Relaxed structures: MnO2

Biaxial strain was applied to MnO2 in the (001) plane. Positive strain is tensile. The atoms and the rest of the lattice relaxed, so that the only stress is the imposed one.

MnO2 (Fd-3m), spin-polarized, relaxed in PBEsol (VASP):
{"group": "Fd-3m", "origin": 2, "cell": {"a": 8.02}, "sites": [["Mn", "16c", 0, 0, 0], ["O", "32e", 0.0139, 0.0139, 0.2361]]}

MnO2 (Fd-3m), -0.75% biaxial strain in the (001) plane, spin-polarized, relaxed in PBEsol (VASP):
{"group": "I4_1/amd", "origin": 2, "cell": {"a": 5.629, "c": 8.075}, "sites": [["Mn", "8d", 0, 0, 0.5], ["O", "16h", 0, 0.0254, 0.2651]]}

MnO2 (Fd-3m), -1.5% biaxial strain in the (001) plane, spin-polarized, relaxed in PBEsol (VASP):
{"group": "I4_1/amd", "origin": 2, "cell": {"a": 5.586, "c": 8.127}, "sites": [["Mn", "8d", 0, 0, 0.5], ["O", "16h", 0, 0.023, 0.2664]]}

MnO2 (Fd-3m), -2.25% biaxial strain in the (001) plane, spin-polarized, relaxed in PBEsol (VASP):
{"group": "I4_1/amd", "origin": 2, "cell": {"a": 5.544, "c": 8.18}, "sites": [["Mn", "8d", 0, 0, 0.5], ["O", "16h", 0, 0.0205, 0.2676]]}

MnO2 (Fd-3m), -2.25% biaxial strain in the (001) plane, other dimensions held, spin-polarized, relaxed in PBEsol (VASP):
{"group": "I4_1/amd", "origin": 2, "cell": {"a": 5.544, "c": 8.02}, "sites": [["Mn", "8d", 0, 0, 0.5], ["O", "16h", 0, 0.0208, 0.2644]]}
